Crystal record: Cs2RbMnF5 (P4/mbm)

The starting structure is that of CsK2PdF5 (P4/mbm), with Pd replaced by Mn, K replaced by Cs, and Cs replaced by Rb.

Method
VASP relaxed the atoms and the lattice in PBE+U, with PBE PAW potentials (F, Mn_pv, Rb_sv, Cs_sv), a 520 eV cutoff, Gaussian smearing of 0.05 eV, U = 3.9 eV on Mn d and 3×3×3 k-points along the computed cell's own vectors. r2SCAN was run once at that geometry, with no U, from the same starting spins. The spins are collinear and spin–orbit coupling is left out, so no moment has an orbital part. An atom's moment is the part within a sphere round it, so the atoms' moments needn't add up to the cell's. In a test, such moments on V to Ni lay typically 0.2 to 0.4 μB from measured ordered moments. In a test, a search of spin orders like the one below ended with antiparallel spins for three in four known antiferromagnets, and with parallel ones for seven in eight ferromagnets.

Computing times, on virtual CPUs of a shared server
Method | k-points | Work | Runs | Total CPU time
PBE+U (VASP) | 3×3×3 | 1 cell of 18 atoms, relaxed | 3 | 36 min
r2SCAN (VASP) | 3×3×3 | 1 cell of 18 atoms, fixed geometry | 1 | 48 min
A total includes any relaxation, mostly from another method's geometry, and further runs for band edges, spin states, other properties or references, whose cells and meshes can differ.

A machine-learned potential finds that the relaxed structure, once disturbed, distorts and gains about 84 meV per atom or more. The PBE+U formation energy is against the pure elements, each relaxed by the same method but with no U on Mn. It includes the fitted corrections of Wang et al. (2021) that the Materials Project uses: −0.462 eV for each F and −1.668 eV for each Mn. In a test on known compounds, such values lay typically 0.05 eV per atom from measured enthalpies, and over 0.18 in one case of ten. It doesn't show whether the crystal is stable against other compounds.

Structure
The crystal is tetragonal (P4/mbm). Its 18-atom cell in JSON:
{"lattice_angstrom": [[7.847, 0.0, 0.0], [0.0, 7.847, 0.0], [0.0, 0.0, 7.0269]], "species": ["F", "F", "F", "F", "F", "F", "F", "F", "F", "F", "Mn", "Mn", "Rb", "Rb", "Cs", "Cs", "Cs", "Cs"], "fractional": [[0.367, 0.867, 0.8025], [0.633, 0.133, 0.8025], [0.133, 0.367, 0.8025], [0.867, 0.633, 0.8025], [0.367, 0.867, 0.1975], [0.867, 0.633, 0.1975], [0.133, 0.367, 0.1975], [0.633, 0.133, 0.1975], [0.0, 0.0, 0.5], [0.5, 0.5, 0.5], [0.5, 0.0, 0.0], [0.0, 0.5, 0.0], [0.5, 0.5, 0.0], [0.0, 0.0, 0.0], [0.8235, 0.3235, 0.5], [0.3235, 0.1765, 0.5], [0.1765, 0.6765, 0.5], [0.6765, 0.8235, 0.5]]}

Spin moments in μB, in the same order of atoms:
PBE+U: 0.03 0.03 0.03 0.03 0.03 0.03 0.03 0.03 0.00 0.00 4.61 4.61 0.00 0.00 0.00 0.00 0.00 0.00
r2SCAN: 0.04 0.04 0.04 0.04 0.04 0.04 0.04 0.04 0.00 0.00 4.52 4.52 0.00 0.00 0.00 0.00 0.00 0.00

Results
Property | Method and value
Net spin moment of the 18-atom cell | PBE+U gives 10.00 μB, r2SCAN gives 10.00 μB
Formation energy | PBE+U gives −2.828 eV/atom
Volume | PBE+U gives 24.04 Å³ per atom

In PBE+U the state given has parallel spins, and a gap at the computed k-points. Its spins started with sizes of 5 μB on Mn. The crystal was first relaxed from a start with parallel spins, and one other pattern of signs was then tried at that geometry. The first state is the one given. The other had antiparallel spins that cancel, and lay within 1 meV per atom of Mn of it, above or below. So small a difference leaves the true order open. The relaxation kept the symmetry of the atoms and their starting spins. Any distortions of under 0.02 Å were then averaged out.